Relaxed structures: HfTi3O8

Biaxial strain was applied to HfTi3O8 in the (001) plane. Positive strain is tensile. Indices refer to the conventional cell of the ordered crystal (C222). On the tetragonal axes of the simpler crystal in which Hf and Ti aren't told apart, (001) is of the type {110}. The atoms and the rest of the lattice relaxed, so that the only stress is the imposed one.

HfTi3O8 (C222), -1% biaxial strain in the (001) plane, relaxed in PBEsol (VASP):
{"group": "C222", "cell": {"a": 5.343, "b": 9.742, "c": 5.466}, "sites": [["Hf", "2a", 0, 0, 0], ["O", "4g", 0, 0.2137, 0], ["O", "4h", 0, 0.2908, 0.5], ["O", "8l", 0.2437, 0.4525, 0.741], ["Ti", "2c", 0, 0.5, 0.5], ["Ti", "4k", 0.25, 0.25, 0.7452]]}

HfTi3O8 (C222), -2% biaxial strain in the (001) plane, relaxed in PBEsol (VASP):
{"group": "C222", "cell": {"a": 5.289, "b": 9.643, "c": 5.527}, "sites": [["Hf", "2a", 0, 0, 0], ["O", "4g", 0, 0.2153, 0], ["O", "4h", 0, 0.2899, 0.5], ["O", "8l", 0.2442, 0.4537, 0.7407], ["Ti", "2c", 0, 0.5, 0.5], ["Ti", "4k", 0.25, 0.25, 0.7451]]}

HfTi3O8 (C222), -3% biaxial strain in the (001) plane, relaxed in PBEsol (VASP):
{"group": "C222", "cell": {"a": 5.235, "b": 9.545, "c": 5.589}, "sites": [["Hf", "2a", 0, 0, 0], ["O", "4g", 0, 0.2168, 0], ["O", "4h", 0, 0.2889, 0.5], ["O", "8l", 0.2447, 0.4549, 0.7405], ["Ti", "2c", 0, 0.5, 0.5], ["Ti", "4k", 0.25, 0.25, 0.745]]}

HfTi3O8 (C222), -3% biaxial strain in the (001) plane, other dimensions held, relaxed in PBEsol (VASP):
{"group": "C222", "cell": {"a": 5.235, "b": 9.545, "c": 5.404}, "sites": [["Hf", "2a", 0, 0, 0], ["O", "4g", 0, 0.2166, 0], ["O", "4h", 0, 0.2886, 0.5], ["O", "8l", 0.2439, 0.4544, 0.7406], ["Ti", "2c", 0, 0.5, 0.5], ["Ti", "4k", 0.25, 0.25, 0.7452]]}
